Relaxed structures: HfTi2NbN4

Biaxial strain was applied to HfTi2NbN4 in the (100) plane. Positive strain is tensile. The atoms and the rest of the lattice relaxed, so that the only stress is the imposed one.

HfTi2NbN4 (P4mm), -1.5% biaxial strain in the (100) plane, relaxed in PBEsol (VASP):
{"group": "Pmm2", "cell": {"a": 3.022, "b": 3.102, "c": 8.537}, "sites": [["Hf", "1a", 0, 0, 0.4966], ["N", "1a", 0, 0, 0.2443], ["N", "1a", 0, 0, 0.756], ["N", "1d", 0.5, 0.5, 0.0057], ["N", "1d", 0.5, 0.5, 0.4938], ["Nb", "1d", 0.5, 0.5, 0.7596], ["Ti", "1a", 0, 0, 0.0036], ["Ti", "1d", 0.5, 0.5, 0.2405]]}

HfTi2NbN4 (P4mm), -0.75% biaxial strain in the (100) plane, relaxed in PBEsol (VASP):
{"group": "Pmm2", "cell": {"a": 3.045, "b": 3.085, "c": 8.602}, "sites": [["Hf", "1a", 0, 0, 0.4965], ["N", "1a", 0, 0, 0.2444], ["N", "1a", 0, 0, 0.7558], ["N", "1d", 0.5, 0.5, 0.0056], ["N", "1d", 0.5, 0.5, 0.4939], ["Nb", "1d", 0.5, 0.5, 0.7603], ["Ti", "1a", 0, 0, 0.0036], ["Ti", "1d", 0.5, 0.5, 0.2399]]}

HfTi2NbN4 (P4mm), +0.75% biaxial strain in the (100) plane, relaxed in PBEsol (VASP):
{"group": "Pmm2", "cell": {"a": 3.053, "b": 3.091, "c": 8.732}, "sites": [["Hf", "1a", 0, 0, 0.504], ["N", "1a", 0, 0, 0.2447], ["N", "1a", 0, 0, 0.7553], ["N", "1d", 0.5, 0.5, 0.5056], ["N", "1d", 0.5, 0.5, 0.9945], ["Nb", "1d", 0.5, 0.5, 0.2382], ["Ti", "1a", 0, 0, 0.9963], ["Ti", "1d", 0.5, 0.5, 0.7613]]}

HfTi2NbN4 (P4mm), +1.5% biaxial strain in the (100) plane, relaxed in PBEsol (VASP):
{"group": "Pmm2", "cell": {"a": 3.038, "b": 3.114, "c": 8.797}, "sites": [["Hf", "1a", 0, 0, 0.5043], ["N", "1a", 0, 0, 0.2449], ["N", "1a", 0, 0, 0.7553], ["N", "1d", 0.5, 0.5, 0.5053], ["N", "1d", 0.5, 0.5, 0.9946], ["Nb", "1d", 0.5, 0.5, 0.2373], ["Ti", "1a", 0, 0, 0.9962], ["Ti", "1d", 0.5, 0.5, 0.762]]}

HfTi2NbN4 (P4mm), +1.5% biaxial strain in the (100) plane, other dimensions held, relaxed in PBEsol (VASP):
{"group": "Pmm2", "cell": {"a": 3.068, "b": 3.114, "c": 8.797}, "sites": [["Hf", "1a", 0, 0, 0.5043], ["N", "1a", 0, 0, 0.2449], ["N", "1a", 0, 0, 0.7553], ["N", "1d", 0.5, 0.5, 0.5053], ["N", "1d", 0.5, 0.5, 0.9945], ["Nb", "1d", 0.5, 0.5, 0.2372], ["Ti", "1a", 0, 0, 0.9963], ["Ti", "1d", 0.5, 0.5, 0.7621]]}
